Computed properties of Sr2Bi2O4BrCl (Amm2)

Sr2Bi2O4BrCl was modelled from SrBiO2Br (Cmcm) by replacing 50% of the Br by Cl in an ordered pattern.

Method
VASP relaxed the cell in PBE, with PBE PAW potentials (O, Cl, Br, Sr_sv, Bi_d), a 520 eV cutoff, Gaussian smearing of 0.02 eV. That geometry also served for the hybrid HSE06+D3(BJ) (VASP). A copy was also relaxed with the machine-learned potential SevenNet-l3i5.

Computing times, on virtual CPUs of a shared server
Method | k-points | One run
PBE (VASP) | 5×5×4 | not given
r2SCAN (GPAW) | 5×5×4 | 16 min on 8 CPUs
HSE06+D3(BJ) (VASP) | 3×3×3 | not given
SevenNet-l3i5 | n/a | under 1 s on 1 CPU
One run is the wall time to compute the 10-atom cell from scratch, at fixed geometry with those k-points, plus any analysis of its bands, orbitals and charges, which differs between methods.

The HSE06+D3(BJ) k-mesh misses a band edge, which was reached by a step of 0.13 eV along the PBE bands. Spin-orbit coupling is left out of the properties listed below, though the crystal holds Bi. The formation energy's elemental references include the Br2 molecule.

Properties
Band gap (eV): PBE gives 3.24, HSE06+D3(BJ) gives 4.34
Formation energy (eV/atom): PBE gives −2.006, SevenNet-l3i5 gives −2.003
Volume per atom (Å³): PBE gives 21.58, SevenNet-l3i5 gives 21.63
Mean static permittivity: PBE gives 18.6

In PBE the gap is indirect; the valence edge is mainly O p. Local-orbital LDA in the program SIESTA disagrees on the volume per atom, giving 19.56 Å³.

Stability
At 0 K, PBE finds almost no stiffness against one strain, though local-orbital LDA in the program SIESTA finds no imaginary vibration at the zone centre.

Structure
Orthorhombic, Amm2 (No. 38), with a = 5.705 Å, b = 5.829 Å, c = 12.977 Å
O 8f (0.250, 0.234, 0.4998)
Cl 2b (1/2, 0, 0.7582)
Br 2a (0, 0, 0.2444)
Sr 2b (1/2, 0, 0.1034), 2a (0, 0, 0.8953)
Bi 2a (0, 0, 0.5789), 2b (1/2, 0, 0.4206)